Relaxed structures: BaFCl

Hydrostatic pressure was applied to BaFCl. The atoms and the lattice relaxed at each pressure.

BaFCl (P4/nmm), at 0.5 GPa, relaxed in r2SCAN (VASP):
{"group": "P4/nmm", "origin": 2, "cell": {"a": 4.385, "c": 7.205}, "sites": [["Ba", "2c", 0.25, 0.25, 0.7952], ["Cl", "2c", 0.25, 0.25, 0.3507], ["F", "2a", 0.25, 0.75, 0]]}

BaFCl (P4/nmm), at 0.5 GPa, relaxed in PBEsol+D3 (SIESTA):
{"group": "P4/nmm", "origin": 2, "cell": {"a": 4.311, "c": 7.139}, "sites": [["Ba", "2c", 0.25, 0.25, 0.7934], ["Cl", "2c", 0.25, 0.25, 0.3539], ["F", "2a", 0.25, 0.75, 0]]}

BaFCl (P4/nmm), at 1 GPa, relaxed in r2SCAN (VASP):
{"group": "P4/nmm", "origin": 2, "cell": {"a": 4.371, "c": 7.181}, "sites": [["Ba", "2c", 0.25, 0.25, 0.7947], ["Cl", "2c", 0.25, 0.25, 0.3508], ["F", "2a", 0.25, 0.75, 0]]}

BaFCl (P4/nmm), at 1 GPa, relaxed in PBEsol+D3 (SIESTA):
{"group": "P4/nmm", "origin": 2, "cell": {"a": 4.298, "c": 7.117}, "sites": [["Ba", "2c", 0.25, 0.25, 0.793], ["Cl", "2c", 0.25, 0.25, 0.3538], ["F", "2a", 0.25, 0.75, 0]]}

BaFCl (P4/nmm), at 2 GPa, relaxed in r2SCAN (VASP):
{"group": "P4/nmm", "origin": 2, "cell": {"a": 4.343, "c": 7.139}, "sites": [["Ba", "2c", 0.25, 0.25, 0.7937], ["Cl", "2c", 0.25, 0.25, 0.351], ["F", "2a", 0.25, 0.75, 0]]}

BaFCl (P4/nmm), at 2 GPa, relaxed in LDA (GPAW):
{"group": "P4/nmm", "origin": 2, "cell": {"a": 4.25, "c": 6.987}, "sites": [["Ba", "2c", 0.25, 0.25, 0.7917], ["Cl", "2c", 0.25, 0.25, 0.3512], ["F", "2a", 0.25, 0.75, 0]]}

BaFCl (P4/nmm), at 2 GPa, relaxed in PBEsol+D3 (SIESTA):
{"group": "P4/nmm", "origin": 2, "cell": {"a": 4.273, "c": 7.082}, "sites": [["Ba", "2c", 0.25, 0.25, 0.7921], ["Cl", "2c", 0.25, 0.25, 0.3539], ["F", "2a", 0.25, 0.75, 0]]}
